Relaxed structures: CdHg2Te3

In CdHg2Te3, every Te atom was replaced by S or Se. Each began in the structure of CdHg2Te3, and the atoms and the lattice relaxed within its symmetry.

CdHg2Te3 (F222), relaxed in r2SCAN (doubtful: the k-mesh, or the interpolation on it, may be too coarse):
{"group": "F222", "cell": {"a": 3.313, "b": 8.203, "c": 24.812}, "sites": [["Cd", "4c", 0.25, 0.25, 0.25], ["Hg", "8h", 0.25, 0.25, 0.5827], ["Te", "4a", 0, 0, 0], ["Te", "8g", 0, 0, 0.3291]]}

CdHg2Se3 (F222), unstable to distortion according to a learned potential, relaxed in PBEsol (doubtful: the k-mesh, or the interpolation on it, may be too coarse):
{"group": "F222", "cell": {"a": 2.795, "b": 7.877, "c": 24.684}, "sites": [["Cd", "4c", 0.25, 0.25, 0.25], ["Hg", "8h", 0.25, 0.25, 0.5834], ["Se", "4a", 0, 0, 0], ["Se", "8g", 0, 0, 0.3242]]}
